Relaxed structures: Sb4Te5Se

One point defect at a time was put into Sb4Te5Se: Te vacancy (site 1 of 5); Te interstitial; H interstitial. The perfect cell has 30 atoms. Its lattice was held, and the atoms relaxed.

Sb4Te5Se (P1), relaxed in PBEsol:
30
Lattice="-4.2288 7.3231 -0.0023 0.0028 -2.4424 9.904 10.5702 3.6605 0.0023" pbc="T T T"
Te 2.097 3.671 0.019
Te 10.553 3.671 0.021
Te 4.211 7.332 0.019
Te -2.102 3.654 0.062
Te 6.354 3.654 0.065
Te 0.011 7.316 0.062
Sb 0.05 2.412 2.029
Sb 4.189 2.462 1.973
Sb -2.154 6.124 1.971
Sb 2.164 6.073 2.029
Sb 6.303 6.124 1.973
Sb 4.278 9.734 2.029
Se 2.112 1.219 3.461
Se 4.226 4.88 3.461
Se 6.34 8.541 3.461
Te -0.005 4.878 3.708
Te 8.451 4.877 3.71
Te 2.109 8.539 3.708
Te 0.032 -0.017 6.224
Te 4.199 0.023 6.237
Te 2.146 3.644 6.224
Te -2.144 3.685 6.235
Te 6.313 3.684 6.237
Te 4.26 7.306 6.224
Sb -0.001 2.442 7.909
Sb 8.455 2.442 7.911
Sb 2.113 6.104 7.909
Sb 2.122 -1.225 7.992
Sb 4.236 2.436 7.992
Sb 6.35 6.097 7.992

A neutral Te vacancy (site 1 of 5) in Sb4Te5Se (P1), 30-atom cell, relaxed in PBEsol:
29
Lattice="-4.2288 7.3231 -0.0023 0.0028 -2.4424 9.904 10.5702 3.6605 0.0023" pbc="T T T"
Te 2.165 3.635 0.002
Te 6.372 3.682 0.042
Te 0.023 7.269 0.044
Te 4.163 7.306 0.048
Te -0.027 0.085 0.126
Te -2.091 3.656 0.076
Sb -2.283 6.176 1.833
Sb 4.255 2.405 1.989
Sb 6.32 6.124 1.978
Sb 8.446 2.416 2.078
Sb 0.232 2.757 2.133
Sb 2.018 5.748 2.106
Se 2.111 1.29 3.423
Se 4.2 4.826 3.448
Se 6.315 8.568 3.435
Te 8.519 4.957 3.676
Te 2.107 8.428 3.713
Te 0.055 -0.03 6.194
Te 4.208 -0.029 6.223
Te 2.129 3.672 6.21
Te 6.31 3.743 6.22
Te 4.268 7.28 6.24
Te -2.114 3.66 6.259
Sb 8.409 2.469 7.802
Sb 0.012 2.432 7.89
Sb 4.263 2.469 7.927
Sb -2.06 6.032 7.947
Sb 2.097 6.093 7.918
Sb 6.278 6.122 8.153

A neutral Te interstitial in Sb4Te5Se (P1), 30-atom cell, relaxed in PBEsol:
31
Lattice="-4.2288 7.3231 -0.0023 0.0028 -2.4424 9.904 10.5702 3.6605 0.0023" pbc="T T T"
Te -0.013 7.291 0.082
Te 4.368 7.321 0.083
Te 6.395 3.655 0.18
Sb -2.362 5.92 1.728
Sb -0.199 2.443 1.751
Sb 2.124 6.138 1.941
Sb 4.204 2.596 1.996
Sb 6.316 6.083 2.067
Sb 4.244 9.714 2.079
Te -0.096 4.889 3.512
Se 4.314 4.948 3.476
Se 6.342 8.471 3.472
Se 1.778 2.628 3.57
Te 8.522 4.861 3.731
Te 2.11 8.527 3.697
Te 2.704 0.202 3.905
Te 6.273 3.646 6.122
Te 0.065 -0.042 6.187
Te -2.096 3.707 6.168
Te 4.168 7.227 6.164
Te 4.402 -0.08 6.512
Te 2.192 3.734 6.454
Sb 8.415 2.441 7.73
Sb 6.321 6.107 7.787
Sb -0.038 2.454 7.941
Sb 2.104 -1.233 7.994
Sb 4.282 2.452 8.099
Sb 2.208 6.073 8.209
Te 8.345 4.763 9.705
Te 6.228 8.501 9.829
Te 2.107 1.226 9.864

A neutral H interstitial in Sb4Te5Se (P1), 30-atom cell, relaxed in PBEsol:
31
Lattice="-4.2288 7.3231 -0.0023 0.0028 -2.4424 9.904 10.5702 3.6605 0.0023" pbc="T T T"
Te 2.029 3.688 0.035
Te 10.475 3.668 0.024
Te 6.326 3.705 0.071
Te 8.386 7.246 0.071
Te -0.072 7.31 0.08
Te 4.161 7.341 0.06
Sb 4.184 2.516 1.93
Sb -2.271 5.901 1.879
Sb -0.048 2.421 2.013
Sb 2.066 6.096 2.033
Sb 4.21 9.738 2.048
Sb 6.195 6.096 2.057
Se 2.1 1.248 3.467
Se 4.149 4.887 3.496
Se 6.279 8.521 3.485
Te -0.095 4.862 3.69
Te 8.399 4.869 3.738
Te 2.044 8.548 3.715
H 2.091 2.329 4.614
Te 0.002 -0.02 6.196
Te 6.235 3.703 6.237
Te 4.172 7.267 6.223
Te 4.157 0.039 6.301
Te -2.214 3.716 6.257
Te 2.059 3.721 6.295
Sb 8.423 2.438 7.817
Sb -0.086 2.46 7.9
Sb 2.057 -1.208 8.019
Sb 4.159 2.456 8.01
Sb 6.258 6.113 7.972
Sb 2.039 6.19 8.064
